Relaxed structures: RbK2Tl3I6

In RbK2Tl3I6, every K atom was replaced by Na or Cs. Each began in the structure of RbK2Tl3I6, and the atoms and the lattice relaxed within its symmetry.

RbK2Tl3I6 (C2/m), relaxed in HSE06 (VASP):
{"group": "C2/m", "cell": {"a": 8.809, "b": 15.242, "c": 8.81, "beta": 109.48}, "sites": [["I", "4i", 0.2428, 0.5, 0.2514], ["I", "8j", 0.2448, 0.3296, 0.7455], ["K", "4g", 0, 0.333, 0], ["Rb", "2a", 0, 0, 0], ["Tl", "2d", 0, 0.5, 0.5], ["Tl", "4h", 0, 0.1656, 0.5]]}

RbK2Tl3I6 (C2/m), relaxed in PBEsol (VASP):
{"group": "C2/m", "cell": {"a": 8.578, "b": 14.847, "c": 8.599, "beta": 109.42}, "sites": [["I", "4i", 0.2436, 0.5, 0.2538], ["I", "8j", 0.2435, 0.3297, 0.7416], ["K", "4g", 0, 0.3325, 0], ["Rb", "2a", 0, 0, 0], ["Tl", "2d", 0, 0.5, 0.5], ["Tl", "4h", 0, 0.1644, 0.5]]}

RbNa2Tl3I6 (C2/m), relaxed in PBEsol (VASP):
{"group": "C2/m", "cell": {"a": 8.354, "b": 14.327, "c": 8.384, "beta": 109.31}, "sites": [["I", "4i", 0.2169, 0.5, 0.2276], ["I", "8j", 0.241, 0.3211, 0.7553], ["Na", "4g", 0, 0.3308, 0], ["Rb", "2a", 0, 0, 0], ["Tl", "2d", 0, 0.5, 0.5], ["Tl", "4h", 0, 0.1574, 0.5]]}

RbNa2Tl3I6 (C2/m), relaxed in r2SCAN (VASP):
{"group": "C2/m", "cell": {"a": 8.483, "b": 14.548, "c": 8.546, "beta": 109.22}, "sites": [["I", "4i", 0.2153, 0.5, 0.2249], ["I", "8j", 0.242, 0.3205, 0.7594], ["Na", "4g", 0, 0.3316, 0], ["Rb", "2a", 0, 0, 0], ["Tl", "2d", 0, 0.5, 0.5], ["Tl", "4h", 0, 0.1583, 0.5]]}

Cs2RbTl3I6 (C2/m), relaxed in PBEsol (VASP):
{"group": "C2/m", "cell": {"a": 8.818, "b": 15.26, "c": 8.848, "beta": 109.4}, "sites": [["Cs", "4g", 0, 0.3342, 0], ["I", "4i", 0.2322, 0, 0.7234], ["I", "8j", 0.2471, 0.3376, 0.7274], ["Rb", "2a", 0, 0, 0], ["Tl", "2d", 0, 0.5, 0.5], ["Tl", "4h", 0, 0.1685, 0.5]]}

Cs2RbTl3I6 (C2/m), relaxed in r2SCAN (VASP):
{"group": "C2/m", "cell": {"a": 9.012, "b": 15.592, "c": 9.015, "beta": 109.45}, "sites": [["Cs", "4g", 0, 0.334, 0], ["I", "4i", 0.2319, 0, 0.7259], ["I", "8j", 0.2483, 0.3383, 0.7294], ["Rb", "2a", 0, 0, 0], ["Tl", "2d", 0, 0.5, 0.5], ["Tl", "4h", 0, 0.168, 0.5]]}
